Computed properties of Mg6PtAg2 (P-3m1)

The starting structure is a calculated one from the Alexandria database (agm005749184).

r2SCAN: meta-GGA DFT (our DFT code), gave the structure
PBEsol: plane-wave DFT (our DFT code), relaxed for itself
SevenNet-l3i5: machine-learned potential, relaxed for itself

Computing times, on virtual CPUs of a shared Intel Xeon server
Method | k-points | One run
r2SCAN (our DFT code) | 7×7×3 | 47 s on 1 CPU
r2SCAN (VASP) | 7×7×3 | not given
PBEsol (our DFT code) | 7×7×3 | 27 s on 1 CPU
r2SCAN+SOC (our DFT code) | 7×7×3 | 1.7 min on 1 CPU
mBEEF (VASP) | 7×7×3 | not given
HSE06 (our DFT code) | 7×7×3 | 80 s on 4 CPUs
HSE12s (our DFT code) | 7×7×3 | 37 s on 4 CPUs
SevenNet-l3i5 | n/a | under 1 s on 1 CPU
One run is the wall time to compute the 9-atom cell from scratch, at fixed geometry with those k-points, plus any analysis of its bands, orbitals and charges, which differs between methods.

The density of states is a broadened average over interpolated bands, and can be 20% or more from the value at the Fermi level itself.

Trigonal, P-3m1 (No. 164), with a = 4.702 Å, c = 8.742 Å
Mg 2c (0, 0, 0.301), 2d (1/3, 2/3, 0.086), 2d (1/3, 2/3, 0.441)
Ag 2d (2/3, 1/3, 0.239)
Pt 1a (0, 0, 0)

Property | Method and value
Formation energy (eV/atom) | r2SCAN gives −0.298, PBEsol gives −0.289, SevenNet-l3i5 gives −0.297
Volume per atom (Å³) | r2SCAN gives 18.60, PBEsol gives 18.38, SevenNet-l3i5 gives 19.17
Bulk modulus (GPa) | PBEsol gives 60, SevenNet-l3i5 gives 56
Density of states at E_F (states/eV per atom) | r2SCAN gives 0.28, PBEsol gives 0.29
Highest phonon at Γ (cm⁻¹) | PBEsol gives 290, SevenNet-l3i5 gives 261

It has no band gap in r2SCAN. It has none in HSE06 or HSE12s either.

At 0 K, PBEsol finds no imaginary vibration at the zone centre, though SevenNet-l3i5 finds it unstable, with imaginary vibration at the zone centre (down to 26i cm⁻¹).